Trigonal HfMo2C2 from first principles

This crystal was derived from HfW2C2 (R-3m; itself made from Ta2VC2 by substitution) by replacing W by Mo.

PBEsol: plane-wave DFT (VASP), gave the structure
MACE-MPA-0: machine-learned potential, relaxed for itself

Computing times, on virtual CPUs of a shared Intel Xeon server
Method | k-points | One run
PBEsol (VASP) | 15×15×15 | not given
MS-PBEl (VASP) | 15×15×15 | not given
r2SCAN (VASP) | 15×15×15 | not given
RPA@r2SCAN (VASP) | n/a | not given
MACE-MPA-0 | n/a | under 1 s on 1 CPU
PBEsol+DMFT (w2dynamics) | 12×12×12 | 11 min on 8 CPUs
One run is the wall time to compute the 5-atom cell from scratch, at fixed geometry with those k-points, plus any analysis of its bands, orbitals and charges, which differs between methods. The RPA's time for a cell covers about twenty starts of its program, on the primitive cell and several k-meshes, which count as one run. DMFT's k-points and times are for primitive cells, which can have fewer atoms, and one run covers its bands and all the iterations of its loop.

The formation energy's elemental references include diamond-cubic C. The density of states is a broadened average over interpolated bands, and can be 20% or more from the value at the Fermi level itself.

The crystal is trigonal (R-3m). Its primitive cell in POSCAR format:
HfMo2C2
1.0
-3.0806 0 0
1.5403 -2.6679 0
1.5403 0.8893 7.3893
C Hf Mo
2 1 2
Direct
0.7941 0.3971 0.1912
0.2059 0.6029 0.8088
0 0 0
0.4369 0.2184 0.6553
0.5631 0.7816 0.3447

Property | Method and value
Formation energy (eV/atom) | PBEsol gives −0.463, MACE-MPA-0 gives −0.454
Volume per atom (Å³) | PBEsol gives 12.15, MACE-MPA-0 gives 12.40
Bulk modulus (GPa) | MACE-MPA-0 gives 260
Density of states at E_F (states/eV per atom) | PBEsol gives 0.54

It has no band gap in PBEsol, and the states at the Fermi level are mainly Mo d. Dynamical mean-field theory (PBEsol+DMFT in w2dynamics; U = 3.2 eV and J = 0.53 eV on Mo d) describes the paramagnet at 600 K. Such results depend on U and J. The paramagnet is a Fermi liquid. It has a mass enhancement of 1.1 and no large unscreened d moment.

At 0 K, MACE-MPA-0 finds no imaginary vibration in a supercell of 80 atoms. The RPA's numerical error is about 5 meV per atom in a crystal with a clear gap and 15 in one without, or at times three times that, so it doesn't resolve smaller differences. In RPA@r2SCAN (VASP), at the PBEsol geometry and so with some strain energy, this crystal's formation energy from the elements is −0.426 eV/atom.